Crystal record: TiAu2Zn (P4/mmm)

TiAu2Zn was modelled from TiAu2Al (P4/mmm) by replacing Al by Zn.

Structure relaxed by r2SCAN in our DFT code. Also run on that structure: PBEsol+SOC (VASP). Relaxed separately: PBEsol (our DFT code) and the machine-learned potential SevenNet-l3i5.

Computing times, on virtual CPUs of a shared AMD EPYC server
Method | k-points | One run
r2SCAN (our DFT code) | 13×13×6 | 66 s on 1 CPU
PBEsol (our DFT code) | 13×13×6 | 26 s on 1 CPU
PBEsol+SOC (VASP) | 13×13×6 | not given
r2SCAN-L (VASP) | 13×13×6 | not given
r2SCAN (our DFT code, second run) | 13×13×6 | 39 s on 1 CPU
SevenNet-l3i5 | n/a | under 1 s on 1 CPU
PBEsol+DMFT (w2dynamics) | 16×16×8 | not given
One run is the wall time to compute the 4-atom cell from scratch, at fixed geometry with those k-points, plus any analysis of its bands, orbitals and charges, which differs between methods. DMFT's k-points and times are for primitive cells, which can have fewer atoms, and one run covers its bands and all the iterations of its loop.

r2SCAN tends to overstate a metal's moments. The density of states is a broadened average over interpolated bands, and can be 20% or more from the value at the Fermi level itself. Bulk TiAu2Zn was computed with parallel spins. At its relaxed geometry under PBEsol, one antiparallel start ends within 15 meV per magnetic atom, so the true order is left open. That test may not hold for r2SCAN, which finds much larger moments.

Formation energy (eV/atom): r2SCAN gives −0.383, PBEsol gives −0.360, SevenNet-l3i5 gives −0.374
Spin moment per atom (μB): r2SCAN gives 0.28, PBEsol gives 0.19, PBEsol+SOC gives 0.22
Volume per atom (Å³): r2SCAN gives 16.30, PBEsol gives 15.91, SevenNet-l3i5 gives 16.70
Bulk modulus (GPa): PBEsol gives 141, SevenNet-l3i5 gives 102
Density of states at E_F (states/eV per atom): r2SCAN gives 0.50, PBEsol gives 0.71, PBEsol+SOC gives 0.69
Shear modulus (GPa): PBEsol gives 40, SevenNet-l3i5 gives 7

It has no band gap in r2SCAN. All-electron LDA (VWN) in the program FLEUR disagrees on the spin moment per atom, giving 0.00 μB. Dynamical mean-field theory (PBEsol+DMFT in w2dynamics; U = 3.7 eV and J = 0.57 eV on Ti d) describes the paramagnet at 600 K. Such results depend on U and J. The paramagnet is a Fermi liquid. It has a mass enhancement of 1.4 and no large unscreened d moment.

At 0 K, r2SCAN finds no imaginary vibration at the zone centre, though SevenNet-l3i5 finds it unstable, with imaginary vibration in a supercell of 64 atoms (down to 28i cm⁻¹).

The crystal is tetragonal (P4/mmm). Its primitive cell in POSCAR format:
TiAu2Zn
1.0
3.038 0 0
0 3.038 0
0 0 7.0647
Zn Ti Au
1 1 2
Direct
0.5 0.5 0
0.5 0.5 0.5
0 0 0.7607
0 0 0.2393